Ti3Mo2Al (P4/mmm)

The starting structure is a calculated one from the Alexandria database (agm003435944).

How was it computed?
We optimised the atoms and lattice with plane-wave r2SCAN in our DFT code, keeping the symmetry. For comparison we relaxed it with the hybrid HSE06 (our DFT code).

Computing times, on virtual CPUs of a shared AMD EPYC server
Method | k-points | One run
r2SCAN (our DFT code) | 12×12×4 | 35 s on 1 CPU
TPSS (VASP) | 12×12×4 | not given
OFR2 (VASP) | 12×12×4 | not given
HSE06 (our DFT code) | 10×10×3 | 38 s on 4 CPUs
One run is the wall time to compute the 6-atom cell from scratch, at fixed geometry with those k-points, plus any analysis of its bands, orbitals and charges, which differs between methods.

The plasma energy is the unscreened one, from the bands' slopes on the Fermi surface, which was sampled on a fine grid of its own, and not on the k-mesh. It is not the plasmon's energy, which is shifted by transitions between bands. Among metals that have been measured, Drude fits to optical data mostly come within 10% of such values for simple and noble metals. They are up to about 40% lower for transition metals and their compounds, and lower still for strongly correlated ones. The mean over directions is a root mean square, and can be far from the value in any one direction: here the values in the basal plane and along c differ by a factor of up to 2.2. The resistivity is only the part that phonons cause in a perfect, ordered crystal, by the Boltzmann equation with harmonic phonons and no thermal expansion. In tests, half of 74 compounds measured 1.1 to 2 times r2SCAN's value, or 1.2 to 2.1 times PBEsol's, in part from their defects. A quarter measured more, carbides often several times as much, and a few about a third less than was computed. The mean over directions is the inverse of the mean conductivity, and is near a polycrystal's value. HSE06 tends to make a metal's bands too wide and its moments too large, so a GGA is often nearer to measurement.

What does the calculation predict?
Property | r2SCAN | HSE06
Formation energy (eV/atom) | −0.246 | −0.229
Volume per atom (Å³) | 16.00 | 15.92
Resistivity from phonons at 300 K (mean over directions), in μΩ cm | 29.6 | n/a
Drude plasma energy (mean over directions), in eV | 5.16 | n/a

It has no band gap in r2SCAN, and the states at the Fermi level are mainly Ti d and Mo d. It has none in HSE06 either.

What is known of its stability?
At 0 K, r2SCAN finds no imaginary vibration in a supercell of 192 atoms, though the machine-learned potential PET-OMat-S finds almost no stiffness against one strain.

Where are the atoms?
The crystal is tetragonal (P4/mmm). Its primitive cell in extended XYZ format, in Å:
6
Lattice="3.228 0 0 0 3.228 0 0 0 9.2123" pbc="T T T"
Al 1.614 1.614 4.606
Ti 0 0 0
Ti 0 0 2.961
Ti 0 0 6.252
Mo 1.614 1.614 1.593
Mo 1.614 1.614 7.62